Relaxed structures: AuInSn

In AuInSn, one In atom in 8 was replaced by Zn, Ga or Hg. All runs used one cell of 24 atoms, in which the atoms and the lattice relaxed.

AuInSn (F-43m), relaxed in r2SCAN:
{"group": "F-43m", "cell": {"a": 6.632}, "sites": [["Au", "4a", 0, 0, 0], ["In", "4d", 0.25, 0.25, 0.75], ["Sn", "4c", 0.25, 0.25, 0.25]]}

AuInSn (F-43m), relaxed in r2SCAN+D3(BJ):
{"group": "F-43m", "cell": {"a": 6.592}, "sites": [["Au", "4a", 0, 0, 0], ["In", "4d", 0.25, 0.25, 0.75], ["Sn", "4c", 0.25, 0.25, 0.25]]}

AuInSn (F-43m), relaxed in HSE06:
{"group": "F-43m", "cell": {"a": 6.636}, "sites": [["Au", "4a", 0, 0, 0], ["In", "4d", 0.25, 0.25, 0.75], ["Sn", "4c", 0.25, 0.25, 0.25]]}

AuInSn (F-43m), relaxed in HISS:
{"group": "F-43m", "cell": {"a": 6.603}, "sites": [["Au", "4a", 0, 0, 0], ["In", "4d", 0.25, 0.25, 0.75], ["Sn", "4c", 0.25, 0.25, 0.25]]}

Zn substituting for In in AuInSn (F-43m), 1 in 8, relaxed in r2SCAN:
{"group": "F-43m", "cell": {"a": 13.183}, "sites": [["Au", "16e", 0.1252, 0.1252, 0.1252], ["Au", "16e", 0.1285, 0.1285, 0.6285], ["In", "4c", 0.25, 0.25, 0.25], ["In", "24f", 0, 0, 0.2512], ["Sn", "4a", 0, 0, 0], ["Sn", "4b", 0, 0, 0.5], ["Sn", "24g", 0.0033, 0.25, 0.75], ["Zn", "4d", 0.25, 0.25, 0.75]]}

Zn substituting for In in AuInSn (F-43m), 1 in 8, relaxed in PBEsol:
{"group": "F-43m", "cell": {"a": 13.116}, "sites": [["Au", "16e", 0.1253, 0.1253, 0.1253], ["Au", "16e", 0.1283, 0.1283, 0.6283], ["In", "4c", 0.25, 0.25, 0.25], ["In", "24f", 0, 0, 0.2512], ["Sn", "4a", 0, 0, 0], ["Sn", "4b", 0, 0, 0.5], ["Sn", "24g", 0.0034, 0.25, 0.75], ["Zn", "4d", 0.25, 0.25, 0.75]]}

Zn substituting for In in AuInSn (F-43m), 1 in 8, relaxed in r2SCAN+D3(BJ):
{"group": "F-43m", "cell": {"a": 13.104}, "sites": [["Au", "16e", 0.1252, 0.1252, 0.1252], ["Au", "16e", 0.1284, 0.1284, 0.6284], ["In", "4c", 0.25, 0.25, 0.25], ["In", "24f", 0, 0, 0.2512], ["Sn", "4a", 0, 0, 0], ["Sn", "4b", 0, 0, 0.5], ["Sn", "24g", 0.0033, 0.25, 0.75], ["Zn", "4d", 0.25, 0.25, 0.75]]}

Zn substituting for In in AuInSn (F-43m), 1 in 8, relaxed in HSE06:
{"group": "F-43m", "cell": {"a": 13.197}, "sites": [["Au", "16e", 0.1253, 0.1253, 0.1253], ["Au", "16e", 0.1278, 0.1278, 0.6278], ["In", "4c", 0.25, 0.25, 0.25], ["In", "24f", 0, 0, 0.2509], ["Sn", "4a", 0, 0, 0], ["Sn", "4b", 0, 0, 0.5], ["Sn", "24g", 0.0034, 0.25, 0.75], ["Zn", "4d", 0.25, 0.25, 0.75]]}

Zn substituting for In in AuInSn (F-43m), 1 in 8, relaxed in HISS:
{"group": "F-43m", "cell": {"a": 13.132}, "sites": [["Au", "16e", 0.1252, 0.1252, 0.1252], ["Au", "16e", 0.1277, 0.1277, 0.6277], ["In", "4c", 0.25, 0.25, 0.25], ["In", "24f", 0, 0, 0.2509], ["Sn", "4a", 0, 0, 0], ["Sn", "4b", 0, 0, 0.5], ["Sn", "24g", 0.0034, 0.25, 0.75], ["Zn", "4d", 0.25, 0.25, 0.75]]}

Ga substituting for In in AuInSn (F-43m), 1 in 8, relaxed in r2SCAN:
{"group": "F-43m", "cell": {"a": 13.211}, "sites": [["Au", "16e", 0.1252, 0.1252, 0.1252], ["Au", "16e", 0.1283, 0.1283, 0.6283], ["Ga", "4d", 0.25, 0.25, 0.75], ["In", "4c", 0.25, 0.25, 0.25], ["In", "24f", 0, 0, 0.2512], ["Sn", "4a", 0, 0, 0], ["Sn", "4b", 0, 0, 0.5], ["Sn", "24g", 0.0014, 0.25, 0.75]]}

Ga substituting for In in AuInSn (F-43m), 1 in 8, relaxed in PBEsol:
{"group": "F-43m", "cell": {"a": 13.143}, "sites": [["Au", "16e", 0.1251, 0.1251, 0.1251], ["Au", "16e", 0.1284, 0.1284, 0.6284], ["Ga", "4d", 0.25, 0.25, 0.75], ["In", "4c", 0.25, 0.25, 0.25], ["In", "24f", 0, 0, 0.2513], ["Sn", "4a", 0, 0, 0], ["Sn", "4b", 0, 0, 0.5], ["Sn", "24g", 0.0012, 0.25, 0.75]]}

Ga substituting for In in AuInSn (F-43m), 1 in 8, relaxed in r2SCAN+D3(BJ):
{"group": "F-43m", "cell": {"a": 13.133}, "sites": [["Au", "16e", 0.1251, 0.1251, 0.1251], ["Au", "16e", 0.1283, 0.1283, 0.6283], ["Ga", "4d", 0.25, 0.25, 0.75], ["In", "4c", 0.25, 0.25, 0.25], ["In", "24f", 0, 0, 0.2512], ["Sn", "4a", 0, 0, 0], ["Sn", "4b", 0, 0, 0.5], ["Sn", "24g", 0.0013, 0.25, 0.75]]}

Ga substituting for In in AuInSn (F-43m), 1 in 8, relaxed in HSE06:
{"group": "F-43m", "cell": {"a": 13.224}, "sites": [["Au", "16e", 0.1253, 0.1253, 0.1253], ["Au", "16e", 0.1277, 0.1277, 0.6277], ["Ga", "4d", 0.25, 0.25, 0.75], ["In", "4c", 0.25, 0.25, 0.25], ["In", "24f", 0, 0, 0.2509], ["Sn", "4a", 0, 0, 0], ["Sn", "4b", 0, 0, 0.5], ["Sn", "24g", 0.0015, 0.25, 0.75]]}

Ga substituting for In in AuInSn (F-43m), 1 in 8, relaxed in HISS:
{"group": "F-43m", "cell": {"a": 13.156}, "sites": [["Au", "16e", 0.1253, 0.1253, 0.1253], ["Au", "16e", 0.1275, 0.1275, 0.6275], ["Ga", "4d", 0.25, 0.25, 0.75], ["In", "4c", 0.25, 0.25, 0.25], ["In", "24f", 0, 0, 0.2509], ["Sn", "4a", 0, 0, 0], ["Sn", "4b", 0, 0, 0.5], ["Sn", "24g", 0.0014, 0.25, 0.75]]}

Hg substituting for In in AuInSn (F-43m), 1 in 8, relaxed in r2SCAN:
{"group": "F-43m", "cell": {"a": 13.252}, "sites": [["Au", "16e", 0.1226, 0.1226, 0.6226], ["Au", "16e", 0.1257, 0.1257, 0.1257], ["Hg", "4d", 0.25, 0.25, 0.75], ["In", "4c", 0.25, 0.25, 0.25], ["In", "24f", 0, 0, 0.249], ["Sn", "4a", 0, 0, 0], ["Sn", "4b", 0, 0, 0.5], ["Sn", "24g", 0.0027, 0.25, 0.75]]}

Hg substituting for In in AuInSn (F-43m), 1 in 8, relaxed in PBEsol:
{"group": "F-43m", "cell": {"a": 13.179}, "sites": [["Au", "16e", 0.1228, 0.1228, 0.6228], ["Au", "16e", 0.1257, 0.1257, 0.1257], ["Hg", "4d", 0.25, 0.25, 0.75], ["In", "4c", 0.25, 0.25, 0.25], ["In", "24f", 0, 0, 0.249], ["Sn", "4a", 0, 0, 0], ["Sn", "4b", 0, 0, 0.5], ["Sn", "24g", 0.003, 0.25, 0.75]]}

Hg substituting for In in AuInSn (F-43m), 1 in 8, relaxed in r2SCAN+D3(BJ):
{"group": "F-43m", "cell": {"a": 13.17}, "sites": [["Au", "16e", 0.1227, 0.1227, 0.6227], ["Au", "16e", 0.1257, 0.1257, 0.1257], ["Hg", "4d", 0.25, 0.25, 0.75], ["In", "4c", 0.25, 0.25, 0.25], ["In", "24f", 0, 0, 0.249], ["Sn", "4a", 0, 0, 0], ["Sn", "4b", 0, 0, 0.5], ["Sn", "24g", 0.0027, 0.25, 0.75]]}

Hg substituting for In in AuInSn (F-43m), 1 in 8, relaxed in HSE06:
{"group": "F-43m", "cell": {"a": 13.259}, "sites": [["Au", "16e", 0.1229, 0.1229, 0.6229], ["Au", "16e", 0.1256, 0.1256, 0.1256], ["Hg", "4d", 0.25, 0.25, 0.75], ["In", "4c", 0.25, 0.25, 0.25], ["In", "24f", 0, 0, 0.2492], ["Sn", "4a", 0, 0, 0], ["Sn", "4b", 0, 0, 0.5], ["Sn", "24g", 0.0026, 0.25, 0.75]]}

Hg substituting for In in AuInSn (F-43m), 1 in 8, relaxed in HISS:
{"group": "F-43m", "cell": {"a": 13.195}, "sites": [["Au", "16e", 0.1229, 0.1229, 0.6229], ["Au", "16e", 0.1256, 0.1256, 0.1256], ["Hg", "4d", 0.25, 0.25, 0.75], ["In", "4c", 0.25, 0.25, 0.25], ["In", "24f", 0, 0, 0.2492], ["Sn", "4a", 0, 0, 0], ["Sn", "4b", 0, 0, 0.5], ["Sn", "24g", 0.0025, 0.25, 0.75]]}
